Relaxed structures: Lu2RhCoC2

Biaxial strain was applied to Lu2RhCoC2 in the (100) plane. Positive strain is tensile. Indices refer to the conventional cell of the ordered crystal (Pmmm). On the tetragonal axes of the simpler crystal in which Co and Rh aren't told apart, (100) is of the type {100}. The atoms and the rest of the lattice relaxed, so that the only stress is the imposed one.

Lu2RhCoC2 (Pmmm), -1.5% biaxial strain in the (100) plane, relaxed in PBEsol (VASP):
{"group": "Pmmm", "cell": {"a": 3.575, "b": 3.715, "c": 6.339}, "sites": [["C", "1d", 0.5, 0, 0.5], ["C", "1e", 0, 0.5, 0], ["Co", "1f", 0.5, 0.5, 0], ["Lu", "2q", 0, 0, 0.2453], ["Rh", "1h", 0.5, 0.5, 0.5]]}

Lu2RhCoC2 (Pmmm), -0.75% biaxial strain in the (100) plane, relaxed in PBEsol (VASP):
{"group": "Pmmm", "cell": {"a": 3.564, "b": 3.744, "c": 6.387}, "sites": [["C", "1d", 0.5, 0, 0.5], ["C", "1e", 0, 0.5, 0], ["Co", "1f", 0.5, 0.5, 0], ["Lu", "2q", 0, 0, 0.245], ["Rh", "1h", 0.5, 0.5, 0.5]]}

Lu2RhCoC2 (Pmmm), +0.75% biaxial strain in the (100) plane, relaxed in PBEsol (VASP):
{"group": "Pmmm", "cell": {"a": 3.545, "b": 3.8, "c": 6.484}, "sites": [["C", "1d", 0.5, 0, 0.5], ["C", "1e", 0, 0.5, 0], ["Co", "1f", 0.5, 0.5, 0], ["Lu", "2q", 0, 0, 0.2447], ["Rh", "1h", 0.5, 0.5, 0.5]]}

Lu2RhCoC2 (Pmmm), +1.5% biaxial strain in the (100) plane, relaxed in PBEsol (VASP):
{"group": "Pmmm", "cell": {"a": 3.536, "b": 3.828, "c": 6.532}, "sites": [["C", "1d", 0.5, 0, 0.5], ["C", "1e", 0, 0.5, 0], ["Co", "1f", 0.5, 0.5, 0], ["Lu", "2q", 0, 0, 0.2446], ["Rh", "1h", 0.5, 0.5, 0.5]]}

Lu2RhCoC2 (Pmmm), +1.5% biaxial strain in the (100) plane, other dimensions held, relaxed in PBEsol (VASP):
{"group": "Pmmm", "cell": {"a": 3.554, "b": 3.828, "c": 6.532}, "sites": [["C", "1d", 0.5, 0, 0.5], ["C", "1e", 0, 0.5, 0], ["Co", "1f", 0.5, 0.5, 0], ["Lu", "2q", 0, 0, 0.2448], ["Rh", "1h", 0.5, 0.5, 0.5]]}
